Relaxed structures: La3YO6

In La3YO6, every La atom was replaced by Sc or Lu. Each began in the structure of La3YO6, and the atoms and the lattice relaxed within its symmetry.

La3YO6 (P3m1), relaxed in r2SCAN:
{"group": "P3m1", "cell": {"a": 3.871, "c": 12.112}, "sites": [["La", "1a", 0, 0, 0.8733], ["La", "1c", "2/3", "1/3", 0.1278], ["La", "1c", "2/3", "1/3", 0.6112], ["O", "1a", 0, 0, 0.1888], ["O", "1a", 0, 0, 0.6722], ["O", "1b", "1/3", "2/3", 0.0071], ["O", "1b", "1/3", "2/3", 0.4927], ["O", "1c", "2/3", "1/3", 0.3335], ["O", "1c", "2/3", "1/3", 0.821], ["Y", "1a", 0, 0, 0.3724]]}

Sc3YO6 (P3m1), relaxed in r2SCAN:
{"group": "P3m1", "cell": {"a": 3.449, "c": 11.299}, "sites": [["O", "1a", 0, 0, 0.1624], ["O", "1a", 0, 0, 0.6799], ["O", "1b", "1/3", "2/3", 0.5074], ["O", "1b", "1/3", "2/3", 0.9918], ["O", "1c", "2/3", "1/3", 0.3127], ["O", "1c", "2/3", "1/3", 0.8249], ["Sc", "1a", 0, 0, 0.8787], ["Sc", "1c", "2/3", "1/3", 0.1214], ["Sc", "1c", "2/3", "1/3", 0.6385], ["Y", "1a", 0, 0, 0.3824]]}

Sc3YO6 (P3m1), relaxed in PBEsol:
{"group": "P3m1", "cell": {"a": 3.437, "c": 11.178}, "sites": [["O", "1a", 0, 0, 0.1627], ["O", "1a", 0, 0, 0.68], ["O", "1b", "1/3", "2/3", 0.5074], ["O", "1b", "1/3", "2/3", 0.992], ["O", "1c", "2/3", "1/3", 0.3126], ["O", "1c", "2/3", "1/3", 0.8251], ["Sc", "1a", 0, 0, 0.8788], ["Sc", "1c", "2/3", "1/3", 0.1212], ["Sc", "1c", "2/3", "1/3", 0.6381], ["Y", "1a", 0, 0, 0.3822]]}

Lu3YO6 (P3m1), relaxed in r2SCAN:
{"group": "P3m1", "cell": {"a": 3.589, "c": 11.554}, "sites": [["Lu", "1a", 0, 0, 0.8765], ["Lu", "1c", "2/3", "1/3", 0.1237], ["Lu", "1c", "2/3", "1/3", 0.6289], ["O", "1a", 0, 0, 0.1727], ["O", "1a", 0, 0, 0.678], ["O", "1b", "1/3", "2/3", 0.5022], ["O", "1b", "1/3", "2/3", 0.9974], ["O", "1c", "2/3", "1/3", 0.3198], ["O", "1c", "2/3", "1/3", 0.8235], ["Y", "1a", 0, 0, 0.3773]]}

Lu3YO6 (P3m1), relaxed in PBEsol:
{"group": "P3m1", "cell": {"a": 3.576, "c": 11.456}, "sites": [["Lu", "1a", 0, 0, 0.8767], ["Lu", "1c", "2/3", "1/3", 0.1237], ["Lu", "1c", "2/3", "1/3", 0.6284], ["O", "1a", 0, 0, 0.1732], ["O", "1a", 0, 0, 0.6778], ["O", "1b", "1/3", "2/3", 0.5018], ["O", "1b", "1/3", "2/3", 0.9976], ["O", "1c", "2/3", "1/3", 0.3199], ["O", "1c", "2/3", "1/3", 0.8234], ["Y", "1a", 0, 0, 0.3774]]}

Lu3YO6 (P3m1), held on the lattice of La3YO6, relaxed in r2SCAN:
{"group": "P3m1", "cell": {"a": 3.871, "c": 12.112}, "sites": [["Lu", "1a", 0, 0, 0.8723], ["Lu", "1c", "2/3", "1/3", 0.1323], ["Lu", "1c", "2/3", "1/3", 0.6378], ["O", "1a", 0, 0, 0.1737], ["O", "1a", 0, 0, 0.6798], ["O", "1b", "1/3", "2/3", 0.4982], ["O", "1b", "1/3", "2/3", 0.9934], ["O", "1c", "2/3", "1/3", 0.3181], ["O", "1c", "2/3", "1/3", 0.8214], ["Y", "1a", 0, 0, 0.3731]]}

Lu3YO6 (P3m1), held on the lattice of La3YO6, relaxed in PBEsol:
{"group": "P3m1", "cell": {"a": 3.846, "c": 11.946}, "sites": [["Lu", "1a", 0, 0, 0.8722], ["Lu", "1c", "2/3", "1/3", 0.1313], ["Lu", "1c", "2/3", "1/3", 0.6361], ["O", "1a", 0, 0, 0.1741], ["O", "1a", 0, 0, 0.6793], ["O", "1b", "1/3", "2/3", 0.4988], ["O", "1b", "1/3", "2/3", 0.9947], ["O", "1c", "2/3", "1/3", 0.3188], ["O", "1c", "2/3", "1/3", 0.8219], ["Y", "1a", 0, 0, 0.3727]]}
